Relaxed structures: V2Au

A uniaxial stress strained V2Au along [001]. Positive strain is tensile. The atoms and the rest of the lattice relaxed, so that the only stress is the imposed one.

V2Au (C2/m), relaxed in r2SCAN+SOC (our DFT code):
{"group": "C2/m", "cell": {"a": 9.342, "b": 3.182, "c": 6.158, "beta": 107.61}, "sites": [["Au", "4i", 0.1618, 0.5, 0.603], ["V", "4i", 0.0132, 0, 0.2245], ["V", "4i", 0.1577, 0.5, 0.0663]]}

V2Au (C2/m), relaxed in MS0 (VASP):
{"group": "C2/m", "cell": {"a": 9.279, "b": 3.222, "c": 6.051, "beta": 107.43}, "sites": [["Au", "4i", 0.1629, 0.5, 0.6001], ["V", "4i", 0.0103, 0, 0.2314], ["V", "4i", 0.1592, 0.5, 0.0689]]}

V2Au (C2/m), relaxed in WC (SIESTA):
{"group": "C2/m", "cell": {"a": 9.373, "b": 3.142, "c": 6.192, "beta": 107.81}, "sites": [["Au", "4i", 0.1612, 0.5, 0.6021], ["V", "4i", 0.013, 0, 0.2217], ["V", "4i", 0.1577, 0.5, 0.0646]]}

V2Au (C2/m), -0.8% uniaxial strain along [001], relaxed in r2SCAN (our DFT code):
{"group": "C2/m", "cell": {"a": 9.376, "b": 3.185, "c": 6.146, "beta": 107.49}, "sites": [["Au", "4i", 0.1615, 0.5, 0.6026], ["V", "4i", 0.013, 0, 0.2233], ["V", "4i", 0.1573, 0.5, 0.066]]}

V2Au (C2/m), -0.8% uniaxial strain along [001], relaxed in PBEsol (our DFT code):
{"group": "C2/m", "cell": {"a": 9.31, "b": 3.165, "c": 6.102, "beta": 107.49}, "sites": [["Au", "4i", 0.1617, 0.5, 0.6023], ["V", "4i", 0.0133, 0, 0.2233], ["V", "4i", 0.1578, 0.5, 0.0651]]}

V2Au (C2/m), -0.8% uniaxial strain along [001], relaxed in r2SCAN+SOC (our DFT code):
{"group": "C2/m", "cell": {"a": 9.353, "b": 3.196, "c": 6.11, "beta": 107.47}, "sites": [["Au", "4i", 0.1619, 0.5, 0.6025], ["V", "4i", 0.0128, 0, 0.2251], ["V", "4i", 0.1576, 0.5, 0.0669]]}

V2Au (C2/m), -0.8% uniaxial strain along [001], relaxed in HSE06 (our DFT code):
{"group": "C2/m", "cell": {"a": 9.329, "b": 3.169, "c": 6.143, "beta": 106.87}, "sites": [["Au", "4i", 0.1608, 0.5, 0.6032], ["V", "4i", 0.016, 0, 0.2212], ["V", "4i", 0.1551, 0.5, 0.0665]]}

V2Au (C2/m), -1.6% uniaxial strain along [001], relaxed in r2SCAN (our DFT code):
{"group": "C2/m", "cell": {"a": 9.388, "b": 3.199, "c": 6.097, "beta": 107.35}, "sites": [["Au", "4i", 0.1616, 0.5, 0.602], ["V", "4i", 0.0125, 0, 0.2237], ["V", "4i", 0.1572, 0.5, 0.0667]]}

V2Au (C2/m), -1.6% uniaxial strain along [001], relaxed in PBEsol (our DFT code):
{"group": "C2/m", "cell": {"a": 9.321, "b": 3.18, "c": 6.053, "beta": 107.37}, "sites": [["Au", "4i", 0.1618, 0.5, 0.6018], ["V", "4i", 0.0128, 0, 0.2237], ["V", "4i", 0.1576, 0.5, 0.0658]]}

V2Au (C2/m), -1.6% uniaxial strain along [001], relaxed in r2SCAN+SOC (our DFT code):
{"group": "C2/m", "cell": {"a": 9.365, "b": 3.21, "c": 6.061, "beta": 107.33}, "sites": [["Au", "4i", 0.162, 0.5, 0.6018], ["V", "4i", 0.0124, 0, 0.2255], ["V", "4i", 0.1575, 0.5, 0.0676]]}

V2Au (C2/m), -1.6% uniaxial strain along [001], relaxed in HSE06 (our DFT code):
{"group": "C2/m", "cell": {"a": 9.342, "b": 3.181, "c": 6.093, "beta": 106.68}, "sites": [["Au", "4i", 0.1609, 0.5, 0.6027], ["V", "4i", 0.0157, 0, 0.2218], ["V", "4i", 0.155, 0.5, 0.0671]]}

V2Au (C2/m), -2.4% uniaxial strain along [001], relaxed in r2SCAN (our DFT code):
{"group": "C2/m", "cell": {"a": 9.4, "b": 3.214, "c": 6.047, "beta": 107.22}, "sites": [["Au", "4i", 0.1617, 0.5, 0.6012], ["V", "4i", 0.012, 0, 0.224], ["V", "4i", 0.1571, 0.5, 0.0675]]}

V2Au (C2/m), -2.4% uniaxial strain along [001], relaxed in PBEsol (our DFT code):
{"group": "C2/m", "cell": {"a": 9.332, "b": 3.196, "c": 6.003, "beta": 107.25}, "sites": [["Au", "4i", 0.1619, 0.5, 0.6011], ["V", "4i", 0.0123, 0, 0.2242], ["V", "4i", 0.1575, 0.5, 0.0666]]}

V2Au (C2/m), -2.4% uniaxial strain along [001], relaxed in r2SCAN+SOC (our DFT code):
{"group": "C2/m", "cell": {"a": 9.376, "b": 3.226, "c": 6.011, "beta": 107.2}, "sites": [["Au", "4i", 0.162, 0.5, 0.6011], ["V", "4i", 0.0118, 0, 0.2258], ["V", "4i", 0.1575, 0.5, 0.0684]]}

V2Au (C2/m), -2.4% uniaxial strain along [001], relaxed in MS0 (VASP):
{"group": "C2/m", "cell": {"a": 9.297, "b": 3.269, "c": 5.906, "beta": 106.79}, "sites": [["Au", "4i", 0.1622, 0.5, 0.5981], ["V", "4i", 0.0103, 0, 0.2302], ["V", "4i", 0.1603, 0.5, 0.0731]]}

V2Au (C2/m), -2.4% uniaxial strain along [001], relaxed in HSE06 (our DFT code):
{"group": "C2/m", "cell": {"a": 9.355, "b": 3.193, "c": 6.043, "beta": 106.47}, "sites": [["Au", "4i", 0.161, 0.5, 0.6023], ["V", "4i", 0.0156, 0, 0.2224], ["V", "4i", 0.1548, 0.5, 0.0677]]}

V2Au (C2/m), -2.4% uniaxial strain along [001], relaxed in WC (SIESTA):
{"group": "C2/m", "cell": {"a": 9.415, "b": 3.186, "c": 6.043, "beta": 107.41}, "sites": [["Au", "4i", 0.1616, 0.5, 0.6006], ["V", "4i", 0.0113, 0, 0.2231], ["V", "4i", 0.1571, 0.5, 0.0666]]}

V2Au (C2/m), -2.4% uniaxial strain along [001], other dimensions held, relaxed in r2SCAN (our DFT code):
{"group": "C2/m", "cell": {"a": 9.343, "b": 3.171, "c": 6.047, "beta": 107.25}, "sites": [["Au", "4i", 0.1615, 0.5, 0.6015], ["V", "4i", 0.0128, 0, 0.2245], ["V", "4i", 0.1574, 0.5, 0.0667]]}

V2Au (C2/m), -2.4% uniaxial strain along [001], other dimensions held, relaxed in PBEsol (our DFT code):
{"group": "C2/m", "cell": {"a": 9.278, "b": 3.15, "c": 6.003, "beta": 107.24}, "sites": [["Au", "4i", 0.1616, 0.5, 0.6014], ["V", "4i", 0.0132, 0, 0.2245], ["V", "4i", 0.1579, 0.5, 0.0658]]}

V2Au (C2/m), -2.4% uniaxial strain along [001], other dimensions held, relaxed in r2SCAN+SOC (our DFT code):
{"group": "C2/m", "cell": {"a": 9.321, "b": 3.181, "c": 6.011, "beta": 107.2}, "sites": [["Au", "4i", 0.1619, 0.5, 0.6014], ["V", "4i", 0.0126, 0, 0.2261], ["V", "4i", 0.1578, 0.5, 0.0677]]}

V2Au (C2/m), -2.4% uniaxial strain along [001], other dimensions held, relaxed in HSE06 (our DFT code):
{"group": "C2/m", "cell": {"a": 9.295, "b": 3.158, "c": 6.044, "beta": 106.6}, "sites": [["Au", "4i", 0.1609, 0.5, 0.6023], ["V", "4i", 0.0156, 0, 0.2227], ["V", "4i", 0.1553, 0.5, 0.0672]]}
